Relaxed structures: In6P5As

In In6P5As, one P atom in 10 (site 2 of 5) was replaced by Si, S or Te. All runs used one cell of 24 atoms, in which the atoms and the lattice relaxed.

Si substituting for P (site 2 of 5) in In6P5As (Pm), 1 in 10, spin-polarized, relaxed in r2SCAN:
24
Lattice="7.2763 4.1954 -0.0027 -7.2763 4.1954 0.0027 -0.0039 -4.1954 10.3596" pbc="T T T"
In 0 0 0.01
In -0.011 4.195 0.037
As 3.642 2.097 2.548
P -0.004 0 2.589
As -3.634 2.098 2.55
P -0.015 4.195 2.586
In 2.385 0 3.503
In -1.176 2.097 3.482
In 2.374 4.195 3.502
In -1.176 6.294 3.482
P -1.199 2.093 6.044
P 6.077 2.103 6.041
Si 2.417 4.195 6.045
P 2.409 0 6.071
In -2.423 0 6.899
In -2.419 4.195 6.883
In 1.208 -2.105 6.953
In 1.208 2.105 6.953
P 1.188 -2.083 9.513
P -2.4 0 9.455
P 4.861 0 9.451
P 1.188 2.083 9.513
In -3.638 2.09 10.282
In 3.639 2.106 10.279

Si substituting for P (site 2 of 5) in In6P5As (Pm), 1 in 10, spin-polarized, relaxed in PBEsol:
24
Lattice="7.2352 4.1777 -0.003 -7.2352 4.1777 0.003 -0.0042 -4.1777 10.3101" pbc="T T T"
In 0 0 0.009
In -0.011 4.178 0.04
As -3.615 2.089 2.536
As 3.621 2.089 2.533
P -0.005 0 2.575
P -0.015 4.178 2.575
In 2.371 0 3.491
In -1.168 2.087 3.468
In 2.361 4.178 3.488
In -1.168 6.268 3.468
P 2.392 0 6.044
P -1.192 2.084 6.015
P 6.044 2.094 6.013
Si 2.401 4.178 6.02
In -2.406 4.178 6.847
In 1.204 -2.095 6.92
In -2.407 0 6.863
In 1.204 2.095 6.92
P -2.386 0 9.406
P 4.833 0 9.403
P 1.178 -2.074 9.468
P 1.178 2.074 9.468
In -3.617 2.08 10.228
In 3.618 2.098 10.225

S substituting for P (site 2 of 5) in In6P5As (Pm), 1 in 10, relaxed in r2SCAN:
24
Lattice="7.3206 4.2219 0.0052 -7.3206 4.2219 -0.0052 0.0073 -4.2219 10.3151" pbc="T T T"
P 0 0 2.571
As -3.651 2.119 2.577
As 3.67 2.103 2.582
P -0.007 4.222 2.584
In -1.169 2.105 3.444
In 2.396 4.222 3.41
In -1.169 6.339 3.444
In 2.387 0 3.474
P 2.451 0 6.042
P -1.213 2.121 6.009
P 6.107 2.101 6.014
S 2.438 4.222 6.051
In 1.182 -2.053 6.919
In -2.361 0 6.886
In 1.182 2.053 6.919
In -2.427 4.222 6.881
P -2.426 0 9.433
P 4.899 0 9.444
P 1.22 -2.114 9.467
P 1.22 2.114 9.467
In -3.651 2.113 10.245
In 0.003 0 10.313
In 7.324 0 10.315
In 3.669 2.109 10.25

S substituting for P (site 2 of 5) in In6P5As (Pm), 1 in 10, relaxed in PBEsol:
24
Lattice="7.2859 4.2014 0.0054 -7.2859 4.2014 -0.0054 0.0077 -4.2014 10.2643" pbc="T T T"
P 0 0 2.557
As -3.633 2.11 2.564
As 3.653 2.092 2.569
P -0.007 4.201 2.566
In -1.161 2.095 3.426
In 2.383 4.201 3.4
In -1.161 6.308 3.426
In 2.374 0 3.459
P 2.441 0 6.013
P -1.208 2.112 5.977
P 6.078 2.09 5.982
S 2.426 4.201 6.026
In -2.415 4.201 6.847
In 1.176 -2.044 6.886
In -2.35 0 6.852
In 1.176 2.044 6.886
P 1.214 -2.104 9.422
P -2.415 0 9.389
P 4.876 0 9.397
P 1.214 2.104 9.422
In -3.634 2.104 10.193
In 3.652 2.098 10.198
In 0.004 0 10.259
In 7.289 0 10.264

Te substituting for P (site 2 of 5) in In6P5As (Pm), 1 in 10, relaxed in r2SCAN:
24
Lattice="7.4227 4.2549 0.0146 -7.4227 4.2549 -0.0146 0.0206 -4.2549 10.3702" pbc="T T T"
In -0.025 4.255 0.043
P 0.009 0 2.586
As 3.751 2.074 2.565
As -3.671 2.181 2.551
P -0.037 4.255 2.611
In 2.446 4.255 3.155
In 2.403 0 3.493
In -1.182 2.099 3.461
In 6.24 2.156 3.475
P -1.217 2.153 6.043
P 2.502 0 6.078
P 6.206 2.102 6.057
Te 2.478 4.255 6.058
In 4.957 0 6.936
In 1.122 -1.923 7.045
In -2.231 0 6.964
In 1.122 1.923 7.045
P -2.427 0 9.499
P 4.986 0 9.502
P 1.244 -2.116 9.581
P 1.244 2.116 9.581
In -3.682 2.129 10.267
In 3.741 2.126 10.282
In 7.424 0 10.378

Te substituting for P (site 2 of 5) in In6P5As (Pm), 1 in 10, relaxed in PBEsol:
24
Lattice="7.3861 4.2337 0.0155 -7.3861 4.2337 -0.0155 0.0219 -4.2337 10.3164" pbc="T T T"
In -0.027 4.234 0.042
As -3.65 2.175 2.538
P 0.009 0 2.57
As 3.736 2.059 2.553
P -0.038 4.234 2.598
In 2.435 4.234 3.136
In -1.172 2.088 3.444
In 2.386 0 3.48
In 6.214 2.146 3.459
P 2.492 0 6.049
P -1.21 2.146 6.011
P 6.176 2.087 6.026
Te 2.465 4.234 6.022
In -2.223 0 6.921
In 4.933 0 6.907
In 1.119 -1.918 7.007
In 1.119 1.918 7.007
P -2.414 0 9.447
P 1.239 -2.105 9.534
P 4.962 0 9.458
P 1.239 2.105 9.534
In -3.663 2.117 10.212
In 3.723 2.117 10.228
In 7.39 0 10.323
